Relaxed structures: MnPdTe

In MnPdTe, one Mn atom in 8 was replaced by Mg or Cd. All runs used one cell of 24 atoms, in which the atoms and the lattice relaxed.

Mg substituting for Mn in MnPdTe (R3m), 1 in 8, spin-polarized, relaxed in PBEsol:
{"group": "R3m", "cell": {"a": 8.798, "c": 21.665}, "sites": [["Mg", "3a", 0, 0, 0.0008], ["Mn", "3a", 0, 0, 0.4985], ["Mn", "9b", 0.0013, 0.5006, 0.5001], ["Mn", "9b", 0.1674, 0.3348, 0.3326], ["Pd", "3a", 0, 0, 0.3728], ["Pd", "3a", 0, 0, 0.8757], ["Pd", "9b", 0.0025, 0.5012, 0.3757], ["Pd", "9b", 0.1668, 0.3335, 0.2073], ["Te", "3a", 0, 0, 0.2495], ["Te", "3a", 0, 0, 0.7518], ["Te", "9b", 0.0024, 0.5012, 0.2509], ["Te", "9b", 0.168, 0.336, 0.0837]]}

Cd substituting for Mn in MnPdTe (R3m), 1 in 8, spin-polarized, relaxed in PBEsol:
{"group": "R3m", "cell": {"a": 8.822, "c": 21.697}, "sites": [["Cd", "3a", 0, 0, 0.0006], ["Mn", "3a", 0, 0, 0.4988], ["Mn", "9b", 0.0011, 0.5006, 0.5001], ["Mn", "9b", 0.1673, 0.3345, 0.3328], ["Pd", "3a", 0, 0, 0.3727], ["Pd", "3a", 0, 0, 0.8737], ["Pd", "9b", 0.0013, 0.5007, 0.8743], ["Pd", "9b", 0.0066, 0.5033, 0.3762], ["Te", "3a", 0, 0, 0.2496], ["Te", "3a", 0, 0, 0.7513], ["Te", "9b", 0.0044, 0.5022, 0.2501], ["Te", "9b", 0.169, 0.338, 0.0842]]}
